Relaxed structures: CdZn3S3Se

In CdZn3S3Se, every Zn atom was replaced by Be or Mg. Each began in the structure of CdZn3S3Se, and the atoms and the lattice relaxed within its symmetry.

CdZn3S3Se (P3m1), relaxed in optB88-vdW (CP2K):
{"group": "P3m1", "cell": {"a": 3.985, "c": 13.141}, "sites": [["Cd", "1a", 0, 0, 0.9961], ["S", "1a", 0, 0, 0.6825], ["S", "1b", "1/3", "2/3", 0.4475], ["S", "1c", "2/3", "1/3", 0.9169], ["Se", "1a", 0, 0, 0.199], ["Zn", "1a", 0, 0, 0.5031], ["Zn", "1b", "1/3", "2/3", 0.2677], ["Zn", "1c", "2/3", "1/3", 0.7372]]}
